Computed properties of NiPtAs4 (P21/c)

This crystal was derived from PtAs2 (Pa-3) by replacing 50% of the Pt by Ni in an ordered pattern.

How was it computed?
The geometry is from PBEsol (our DFT code, 420 eV cutoff) under symmetry constraints. Values from the machine-learned potential PET-OMat-S, r2SCAN (our DFT code) and PW91 (VASP) follow a separate relaxation.

Computing times, on virtual CPUs of a shared Intel Xeon (Granite Rapids) server
Method | k-points | One run
PBEsol (our DFT code) | 6×6×6 | 4.6 min on 2 CPUs
PW91 (VASP) | 6×6×6 | not given
r2SCAN (our DFT code) | 6×6×6 | 3.4 min on 2 CPUs
PET-OMat-S | n/a | under 1 s on 1 CPU
One run is the wall time to compute the 12-atom cell from scratch, at fixed geometry with those k-points, plus any analysis of its bands, orbitals and charges, which differs between methods.

The density of states is a broadened average over interpolated bands, and can be 20% or more from the value at the Fermi level itself. The properties listed below are for a state with no moment on Ni.

Where are the atoms?
The crystal is monoclinic, P21/c (No. 14), with a = 5.847 Å, b = 5.852 Å, c = 5.858 Å, β = 90.0°. Its sites are As 4e (0.371, 0.113, 0.114), 4e (0.111, 0.627, 0.125); Ni 2a (0, 0, 0); Pt 2d (1/2, 0, 1/2).

What is known of its stability?
At 0 K, local-orbital PBE in the program CP2K finds no imaginary vibration at the zone centre. Its PBEsol energy of mixing from PtAs2 and NiAs2 in the Pa-3 structure is +16 meV/atom.

What does the calculation predict?
Property | PBEsol | PET-OMat-S | r2SCAN | PW91
Formation energy (eV/atom) | −0.405 | −0.359 | n/a | −0.367
Volume per atom (Å³) | 16.70 | 17.40 | 17.03 | 17.54
Bulk modulus (GPa) | 142 | 125 | 136 | n/a
Density of states within 0.4 eV of E_F (states/eV per atom) | 0.20 | n/a | 0.16 | 0.23
Shear modulus (GPa) | 78 | 61 | 87 | n/a
Debye temperature from elasticity (K) | 379 | 338 | 399 | n/a

It has no band gap in PBEsol.